Computed properties of BaPdZnIn (R3m)

BaPdZnIn was derived from BaAuZnIn (R3m) by replacing Au by Pd.

r2SCAN: meta-GGA DFT (our DFT code), gave the structure
PBEsol: plane-wave DFT (our DFT code), relaxed for itself
PET-OMAD-S: machine-learned potential, relaxed for itself
TM: meta-GGA DFT (VASP), at the r2SCAN geometry

Computing times, on virtual CPUs of a shared AMD EPYC server
Method | k-points | One run
r2SCAN (our DFT code) | 11×11×11 | 79 s on 1 CPU
PBEsol (our DFT code) | 11×11×11 | 58 s on 1 CPU
r2SCAN+rVV10 (VASP) | 11×11×11 | not given
TM (VASP) | 11×11×11 | not given
HSE06 (our DFT code) | 9×9×9 | 51 s on 8 CPUs
PET-OMAD-S | n/a | under 1 s on 1 CPU
One run is the wall time to compute the 4-atom cell from scratch, at fixed geometry with those k-points, plus any analysis of its bands, orbitals and charges, which differs between methods.

The Fermi velocity is from interpolated bands, which at times puts it 10 to 20% too low. TM is Tao and Mo's meta-GGA, which comes from an expansion of the density matrix. The density of states is a broadened average over interpolated bands, and can be 20% or more from the value at the Fermi level itself.

The crystal is trigonal (R3m). Its primitive cell in POSCAR format:
BaPdZnIn
1.0
4.5331 0 0
-2.2666 -3.9258 0
0 2.6172 -6.043
Zn In Ba Pd
1 1 1 1
Direct
0.5293 0.0586 0.5878
0.8064 0.6128 0.4192
0.9995 0.999 0.9985
0.199 0.398 0.597

Property | r2SCAN | PBEsol | PET-OMAD-S | TM
Formation energy (eV/atom) | −0.533 | −0.455 | −0.445 | n/a
Volume per atom (Å³) | 26.89 | 25.92 | 25.94 | n/a
Bulk modulus (GPa) | n/a | n/a | 47 | n/a
Density of states at E_F (states/eV per atom) | 0.49 | 0.56 | n/a | 0.57
Highest phonon at Γ (cm⁻¹) | 178 | 185 | 183 | n/a
Mean Fermi velocity (10⁵ m/s) | 5.1 | 4.6 | n/a | 4.6

It has no band gap in r2SCAN. It has none in HSE06 either.

At 0 K, r2SCAN finds no imaginary vibration at the zone centre.